Relaxed structures: W2SeTe3

Hydrostatic pressure was applied to W2SeTe3. The atoms and the lattice relaxed at each pressure.

W2SeTe3 (P-3m1), relaxed in PBE+D3(BJ) (GPAW):
{"group": "P-3m1", "cell": {"a": 3.435, "c": 26.952}, "sites": [["Se", "2d", "1/3", "2/3", 0.8112], ["Te", "2d", "1/3", "2/3", 0.3036], ["Te", "2d", "1/3", "2/3", 0.4406], ["Te", "2d", "1/3", "2/3", 0.94], ["W", "2d", "1/3", "2/3", 0.1288], ["W", "2d", "1/3", "2/3", 0.6279]]}

W2SeTe3 (P-3m1), at 1 GPa, relaxed in PBE+D3(BJ) (GPAW):
{"group": "P-3m1", "cell": {"a": 3.42, "c": 26.669}, "sites": [["Se", "2d", "1/3", "2/3", 0.8104], ["Te", "2d", "1/3", "2/3", 0.3027], ["Te", "2d", "1/3", "2/3", 0.4414], ["Te", "2d", "1/3", "2/3", 0.9408], ["W", "2d", "1/3", "2/3", 0.1289], ["W", "2d", "1/3", "2/3", 0.628]]}

W2SeTe3 (P-3m1), at 2 GPa, relaxed in PBE+D3(BJ) (GPAW):
{"group": "P-3m1", "cell": {"a": 3.407, "c": 26.447}, "sites": [["Se", "2d", "1/3", "2/3", 0.8098], ["Te", "2d", "1/3", "2/3", 0.302], ["Te", "2d", "1/3", "2/3", 0.442], ["Te", "2d", "1/3", "2/3", 0.9415], ["W", "2d", "1/3", "2/3", 0.1289], ["W", "2d", "1/3", "2/3", 0.628]]}

W2SeTe3 (P-3m1), at 4 GPa, relaxed in PBE+D3(BJ) (GPAW):
{"group": "P-3m1", "cell": {"a": 3.381, "c": 26.111}, "sites": [["Se", "2d", "1/3", "2/3", 0.8089], ["Te", "2d", "1/3", "2/3", 0.3008], ["Te", "2d", "1/3", "2/3", 0.443], ["Te", "2d", "1/3", "2/3", 0.9425], ["W", "2d", "1/3", "2/3", 0.1289], ["W", "2d", "1/3", "2/3", 0.6281]]}
